Relaxed structures: Ta5Rh4Pt

Films of Ta5Rh4Pt with (101) faces were cut to different thicknesses. Each has the bulk's composition, and bare surfaces. Indices refer to the conventional cell of the ordered crystal (P4/mmm). On the tetragonal axes of the simpler crystal in which Rh and Pt aren't told apart, (101) is of the type {501}. The in-plane lattice was held at the bulk's, and all atoms relaxed.

Ta5Rh4Pt (P4/mmm), relaxed in PBEsol:
{"group": "P4/mmm", "cell": {"a": 2.826, "c": 19.382}, "sites": [["Pt", "1d", 0.5, 0.5, 0.5], ["Rh", "2h", 0.5, 0.5, 0.0985], ["Rh", "2h", 0.5, 0.5, 0.297], ["Ta", "1a", 0, 0, 0], ["Ta", "2g", 0, 0, 0.1975], ["Ta", "2g", 0, 0, 0.3951]]}

The (101) surface of Ta5Rh4Pt (P4/mmm), 5.6 Å film, relaxed in r2SCAN:
20
Lattice="19.6678 0 0 0 2.8417 0 0 0 18.0416" pbc="T T F"
Rh 1.84 1.421 6.419
Ta 11.647 0 6.692
Ta 15.391 0 7.113
Rh 5.306 1.421 7.311
Ta 0.102 0 7.74
Pt 9.587 1.421 7.69
Rh 13.385 1.421 8.093
Rh 17.418 1.421 8.149
Ta 3.155 0 8.248
Ta 7.211 0 8.561
Ta 11.229 0 9.481
Ta 15.286 0 9.794
Rh 1.022 1.421 9.893
Rh 5.055 1.421 9.949
Ta 18.338 0 10.302
Pt 8.853 1.421 10.351
Rh 13.134 1.421 10.731
Ta 3.05 0 10.928
Ta 6.794 0 11.349
Rh 16.6 1.421 11.623

The (101) surface of Ta5Rh4Pt (P4/mmm), 5.6 Å film, relaxed in PBEsol:
20
Lattice="19.5858 0 0 0 2.8259 0 0 0 18.0416" pbc="T T F"
Rh 1.844 1.413 6.463
Ta 11.588 0 6.703
Ta 15.296 0 7.054
Rh 5.239 1.413 7.323
Pt 9.546 1.413 7.707
Ta 0.094 0 7.781
Rh 13.319 1.413 8.099
Rh 17.302 1.413 8.123
Ta 3.118 0 8.289
Ta 7.162 0 8.551
Ta 11.201 0 9.491
Ta 15.245 0 9.753
Rh 1.062 1.413 9.918
Rh 5.044 1.413 9.943
Ta 18.27 0 10.261
Pt 8.817 1.413 10.335
Rh 13.124 1.413 10.719
Ta 3.068 0 10.987
Ta 6.775 0 11.339
Rh 16.52 1.413 11.578

The (101) surface of Ta5Rh4Pt (P4/mmm), 8.4 Å film, relaxed in r2SCAN:
30
Lattice="19.6678 0 0 0 2.8417 0 0 0 20.8379" pbc="T T F"
Ta 11.469 0 6.588
Rh 1.808 1.421 6.718
Ta 15.45 0 7.15
Rh 5.466 1.421 7.252
Pt 9.377 1.421 7.613
Ta 19.428 0 7.76
Rh 13.286 1.421 7.996
Ta 3.447 0 8.25
Rh 17.209 1.421 8.588
Ta 7.178 0 8.732
Ta 11.173 0 9.21
Rh 1.362 1.421 9.424
Ta 14.999 0 9.713
Rh 5.151 1.421 9.968
Ta 18.849 0 10.419
Pt 9.015 1.421 10.419
Rh 12.88 1.421 10.87
Ta 3.032 0 11.125
Rh 16.669 1.421 11.414
Ta 6.858 0 11.628
Ta 10.853 0 12.105
Rh 0.822 1.421 12.25
Ta 14.584 0 12.588
Rh 4.744 1.421 12.842
Ta 18.271 0 13.078
Pt 8.654 1.421 13.225
Rh 12.565 1.421 13.586
Ta 2.581 0 13.688
Rh 16.223 1.421 14.12
Ta 6.562 0 14.25

The (101) surface of Ta5Rh4Pt (P4/mmm), 8.4 Å film, relaxed in PBEsol:
30
Lattice="19.5858 0 0 0 2.8259 0 0 0 20.8379" pbc="T T F"
Ta 11.45 0 6.612
Rh 1.783 1.413 6.728
Ta 15.383 0 7.172
Rh 5.444 1.413 7.258
Pt 9.364 1.413 7.631
Ta 19.323 0 7.748
Rh 13.235 1.413 8.039
Ta 3.427 0 8.244
Rh 17.128 1.413 8.619
Ta 7.161 0 8.722
Ta 11.135 0 9.241
Rh 1.337 1.413 9.408
Ta 14.941 0 9.746
Rh 5.13 1.413 9.952
Ta 18.771 0 10.419
Pt 8.978 1.413 10.419
Rh 12.826 1.413 10.886
Ta 3.015 0 11.092
Rh 16.619 1.413 11.43
Ta 6.821 0 11.597
Ta 10.795 0 12.115
Rh 0.827 1.413 12.219
Ta 14.528 0 12.594
Rh 4.72 1.413 12.799
Ta 18.219 0 13.09
Pt 8.591 1.413 13.207
Rh 12.512 1.413 13.58
Ta 2.572 0 13.666
Rh 16.173 1.413 14.11
Ta 6.506 0 14.226

The (101) surface of Ta5Rh4Pt (P4/mmm), 11.2 Å film, relaxed in r2SCAN:
40
Lattice="19.6678 0 0 0 2.8417 0 0 0 23.6341" pbc="T T F"
Ta 11.52 0 6.61
Rh 1.762 1.421 6.673
Ta 15.466 0 7.193
Rh 5.467 1.421 7.2
Pt 9.397 1.421 7.594
Ta 19.431 0 7.75
Rh 13.316 1.421 8.034
Ta 3.436 0 8.144
Ta 7.185 0 8.628
Rh 17.241 1.421 8.605
Ta 11.134 0 9.223
Rh 1.411 1.421 9.387
Ta 15.05 0 9.771
Rh 5.114 1.421 9.905
Pt 8.897 1.421 10.419
Ta 18.86 0 10.457
Rh 12.877 1.421 10.886
Ta 3.052 0 11.132
Rh 16.723 1.421 11.495
Ta 6.794 0 11.63
Ta 10.827 0 12.004
Rh 0.899 1.421 12.139
Ta 14.57 0 12.503
Rh 4.745 1.421 12.748
Ta 18.43 0 13.177
Pt 8.724 1.421 13.215
Rh 12.508 1.421 13.729
Ta 2.572 0 13.863
Rh 16.211 1.421 14.247
Ta 6.488 0 14.411
Ta 10.436 0 15.006
Rh 0.38 1.421 15.029
Ta 14.186 0 15.49
Rh 4.305 1.421 15.6
Ta 17.858 0 15.884
Pt 8.225 1.421 16.04
Ta 2.156 0 16.442
Rh 12.154 1.421 16.434
Ta 6.101 0 17.024
Rh 15.86 1.421 16.962

The (101) surface of Ta5Rh4Pt (P4/mmm), 11.2 Å film, relaxed in PBEsol:
40
Lattice="19.5858 0 0 0 2.8259 0 0 0 23.6341" pbc="T T F"
Ta 11.489 0 6.638
Rh 1.742 1.413 6.701
Ta 15.396 0 7.211
Rh 5.445 1.413 7.227
Pt 9.375 1.413 7.623
Ta 19.328 0 7.752
Rh 13.262 1.413 8.076
Ta 3.416 0 8.161
Ta 7.166 0 8.638
Rh 17.154 1.413 8.636
Ta 11.096 0 9.253
Rh 1.378 1.413 9.389
Ta 14.985 0 9.801
Rh 5.101 1.413 9.908
Pt 8.874 1.413 10.428
Ta 18.774 0 10.459
Rh 12.826 1.413 10.906
Ta 3.035 0 11.112
Rh 16.656 1.413 11.508
Ta 6.768 0 11.616
Ta 10.781 0 12.018
Rh 0.892 1.413 12.126
Ta 14.513 0 12.522
Rh 4.722 1.413 12.728
Ta 18.36 0 13.175
Pt 8.675 1.413 13.206
Rh 12.447 1.413 13.726
Ta 2.563 0 13.833
Rh 16.171 1.413 14.245
Ta 6.452 0 14.381
Ta 10.383 0 14.996
Rh 0.394 1.413 14.998
Ta 14.132 0 15.473
Rh 4.287 1.413 15.558
Ta 17.806 0 15.882
Pt 8.173 1.413 16.011
Ta 2.153 0 16.423
Rh 12.103 1.413 16.408
Rh 15.806 1.413 16.934
Ta 6.06 0 16.996
